Relaxed structures: HfZrO4

One point defect at a time was put into HfZrO4: Zr vacancy; Hf-on-Zr antisite; O interstitial. The perfect cell has 30 atoms. Its lattice was held, and the atoms relaxed.

A neutral Zr vacancy in HfZrO4 (I-4m2), 30-atom cell, spin-polarized, relaxed in r2SCAN:
{"group": "I-4", "cell": {"a": 8.951, "c": 10.622}, "sites": [["Hf", "2c", 0, 0.5, 0.25], ["Hf", "8g", 0.0917, 0.8068, 0.745], ["O", "4e", 0, 0, 0.2312], ["O", "4f", 0, 0.5, 0.0541], ["O", "8g", 0.0937, 0.7815, 0.9377], ["O", "8g", 0.1025, 0.7974, 0.5456], ["O", "8g", 0.104, 0.307, 0.6944], ["O", "8g", 0.1045, 0.3005, 0.2945], ["Zr", "8g", 0.0926, 0.2992, 0.4937]]}

A neutral Hf-on-Zr antisite in HfZrO4 (I-4m2), 30-atom cell, relaxed in r2SCAN:
{"group": "I-4", "cell": {"a": 8.951, "c": 10.622}, "sites": [["Hf", "2a", 0, 0, 0], ["Hf", "2c", 0, 0.5, 0.25], ["Hf", "8g", 0.0996, 0.8001, 0.7503], ["O", "4e", 0, 0, 0.2013], ["O", "4f", 0, 0.5, 0.0498], ["O", "8g", 0.0996, 0.8006, 0.9514], ["O", "8g", 0.0996, 0.8002, 0.5501], ["O", "8g", 0.0997, 0.2996, 0.2966], ["O", "8g", 0.1006, 0.3001, 0.7029], ["Zr", "8g", 0.1006, 0.3, 0.4997]]}

A neutral Hf-on-Zr antisite in HfZrO4 (I-4m2), 30-atom cell, relaxed in PBEsol:
{"group": "I-4", "cell": {"a": 8.924, "c": 10.59}, "sites": [["Hf", "2a", 0, 0, 0], ["Hf", "2c", 0, 0.5, 0.25], ["Hf", "8g", 0.0997, 0.8001, 0.7503], ["O", "4e", 0, 0, 0.2013], ["O", "4f", 0, 0.5, 0.0496], ["O", "8g", 0.0996, 0.8002, 0.5498], ["O", "8g", 0.0997, 0.8004, 0.9514], ["O", "8g", 0.0998, 0.2996, 0.2969], ["O", "8g", 0.1005, 0.3001, 0.7026], ["Zr", "8g", 0.1005, 0.3, 0.4997]]}

A neutral O interstitial in HfZrO4 (I-4m2), 30-atom cell, relaxed in r2SCAN:
31
Lattice="-2.0014 6.0043 -5.311 6.0043 2.0014 5.311 6.0043 2.0014 -5.311" pbc="T T T"
Hf 3.995 6.001 -7.952
O 2.008 5.97 -7.403
O 5.982 6.032 -7.403
O 4 5.255 -5.794
O 0.001 5.961 -5.789
O 3.99 6.747 -5.794
Zr 5.997 2.019 -5.27
Zr 1.955 5.995 -5.253
Zr 6.035 6.007 -5.253
O 1.833 3.982 -4.702
O 6.174 3.996 -4.719
O 6.157 8.02 -4.702
O 1.994 1.998 -3.073
O 5.953 2.005 -3.137
O 2.06 6.008 -3.113
O 5.931 5.994 -3.113
O 10.042 5.995 -3.137
Hf 1.979 4.003 -2.604
Hf 6.002 3.983 -2.608
Hf 6.011 7.999 -2.604
O 3.991 3.99 -2.117
O 7.998 4 -2.085
O 5.994 3.896 -0.471
O 1.985 4.039 -0.478
O 10.002 4.103 -0.471
Zr 3.994 3.979 0.041
Zr 7.998 4 0.069
O 3.818 2.002 0.592
O 3.995 6.001 0.579
Hf 3.989 2.015 2.703
O 6.001 2.008 3.194

A neutral O interstitial in HfZrO4 (I-4m2), 30-atom cell, relaxed in PBEsol:
31
Lattice="-1.9955 5.9865 -5.2951 5.9865 1.9955 5.2951 5.9865 1.9955 -5.2951" pbc="T T T"
Hf 3.983 5.983 -7.93
O 2.002 5.95 -7.379
O 5.964 6.016 -7.379
O 3.989 5.241 -5.778
O 0.001 5.944 -5.767
O 3.978 6.726 -5.778
Zr 5.979 2.013 -5.254
Zr 1.951 5.977 -5.238
Zr 6.015 5.99 -5.238
O 1.829 3.97 -4.69
O 6.155 3.984 -4.708
O 6.138 7.996 -4.69
O 1.988 1.992 -3.067
O 5.932 2 -3.129
O 2.06 5.99 -3.107
O 5.907 5.976 -3.107
Hf 1.974 3.991 -2.596
Hf 5.984 3.973 -2.6
Hf 5.993 7.975 -2.596
O 3.978 3.978 -2.107
O 7.974 3.988 -2.077
O 5.977 3.886 -0.468
O 1.979 4.027 -0.472
O 9.972 4.09 -0.468
Zr 3.983 3.967 0.041
Zr 7.974 3.988 0.07
O 3.807 1.996 0.587
O 3.983 5.983 0.575
O 4.03 3.98 2.166
Hf 3.978 2.007 2.695
O 5.984 2.002 3.189
